Relaxed structures: YPo

Films of YPo with (001) faces were cut to different thicknesses. Each has the bulk's composition, and bare surfaces. The in-plane lattice was held at the bulk's, and all atoms relaxed.

YPo (Fm-3m), relaxed in r2SCAN+rVV10:
{"group": "Fm-3m", "cell": {"a": 6.304}, "sites": [["Po", "4b", 0, 0, 0.5], ["Y", "4a", 0, 0, 0]]}

The (001) surface of YPo (Fm-3m), 6.2 Å film, relaxed in r2SCAN:
4
Lattice="4.4802 0 0 0 4.4802 0 0 0 16.125" pbc="T T F"
Po 0 0 6.043
Y 2.24 2.24 6.923
Y 0 0 9.202
Po 2.24 2.24 10.082

The (001) surface of YPo (Fm-3m), 6.2 Å film, relaxed in PBEsol:
4
Lattice="4.4209 0 0 0 4.4209 0 0 0 16.125" pbc="T T F"
Po 0 0 6.061
Y 2.21 2.21 6.936
Y 0 0 9.189
Po 2.21 2.21 10.064

The (001) surface of YPo (Fm-3m), 6.2 Å film, relaxed in r2SCAN+rVV10:
4
Lattice="4.4576 0 0 0 4.4576 0 0 0 16.125" pbc="T T F"
Po 0 0 6.046
Y 2.229 2.229 6.925
Y 0 0 9.2
Po 2.229 2.229 10.079

The (001) surface of YPo (Fm-3m), 9.4 Å film, relaxed in r2SCAN:
6
Lattice="4.4802 0 0 0 4.4802 0 0 0 19.25" pbc="T T F"
Po 0 0 6.16
Y 2.24 2.24 6.704
Y 0 0 9.625
Po 2.24 2.24 9.625
Y 2.24 2.24 12.546
Po 0 0 13.09

The (001) surface of YPo (Fm-3m), 9.4 Å film, relaxed in PBEsol:
6
Lattice="4.4209 0 0 0 4.4209 0 0 0 19.25" pbc="T T F"
Po 0 0 6.218
Y 2.21 2.21 6.727
Y 0 0 9.625
Po 2.21 2.21 9.625
Y 2.21 2.21 12.523
Po 0 0 13.032

The (001) surface of YPo (Fm-3m), 9.4 Å film, relaxed in r2SCAN+rVV10:
6
Lattice="4.4576 0 0 0 4.4576 0 0 0 19.25" pbc="T T F"
Po 0 0 6.173
Y 2.229 2.229 6.711
Y 0 0 9.625
Po 2.229 2.229 9.625
Y 2.229 2.229 12.539
Po 0 0 13.077

The (001) surface of YPo (Fm-3m), 12.5 Å film, relaxed in r2SCAN:
8
Lattice="4.4802 0 0 0 4.4802 0 0 0 22.375" pbc="T T F"
Po 0 0 5.883
Y 2.24 2.24 6.733
Y 0 0 9.077
Po 2.24 2.24 9.849
Po 0 0 12.526
Y 2.24 2.24 13.298
Y 0 0 15.642
Po 2.24 2.24 16.492

The (001) surface of YPo (Fm-3m), 12.5 Å film, relaxed in PBEsol:
8
Lattice="4.4209 0 0 0 4.4209 0 0 0 22.375" pbc="T T F"
Po 0 0 5.965
Y 2.21 2.21 6.821
Y 0 0 9.127
Po 2.21 2.21 9.906
Po 0 0 12.469
Y 2.21 2.21 13.248
Y 0 0 15.554
Po 2.21 2.21 16.41

The (001) surface of YPo (Fm-3m), 12.5 Å film, relaxed in r2SCAN+rVV10:
8
Lattice="4.4576 0 0 0 4.4576 0 0 0 22.375" pbc="T T F"
Po 0 0 5.909
Y 2.229 2.229 6.759
Y 0 0 9.097
Po 2.229 2.229 9.868
Po 0 0 12.507
Y 2.229 2.229 13.278
Y 0 0 15.615
Po 2.229 2.229 16.466

The (001) surface of YPo (Fm-3m), 15.6 Å film, relaxed in r2SCAN:
10
Lattice="4.4802 0 0 0 4.4802 0 0 0 25.4999" pbc="T T F"
Po 0 0 5.732
Y 2.24 2.24 6.588
Y 0 0 8.945
Po 2.24 2.24 9.658
Po 0 0 12.75
Y 2.24 2.24 12.75
Po 2.24 2.24 15.841
Y 0 0 16.555
Y 2.24 2.24 18.912
Po 0 0 19.768

The (001) surface of YPo (Fm-3m), 15.6 Å film, relaxed in PBEsol:
10
Lattice="4.4209 0 0 0 4.4209 0 0 0 25.4999" pbc="T T F"
Po 0 0 5.858
Y 2.21 2.21 6.688
Y 0 0 9.047
Po 2.21 2.21 9.712
Po 0 0 12.75
Y 2.21 2.21 12.75
Po 2.21 2.21 15.788
Y 0 0 16.453
Y 2.21 2.21 18.812
Po 0 0 19.642

The (001) surface of YPo (Fm-3m), 15.6 Å film, relaxed in r2SCAN+rVV10:
10
Lattice="4.4576 0 0 0 4.4576 0 0 0 25.4999" pbc="T T F"
Po 0 0 5.772
Y 2.229 2.229 6.621
Y 0 0 8.983
Po 2.229 2.229 9.68
Po 0 0 12.75
Y 2.229 2.229 12.75
Po 2.229 2.229 15.82
Y 0 0 16.517
Y 2.229 2.229 18.879
Po 0 0 19.728
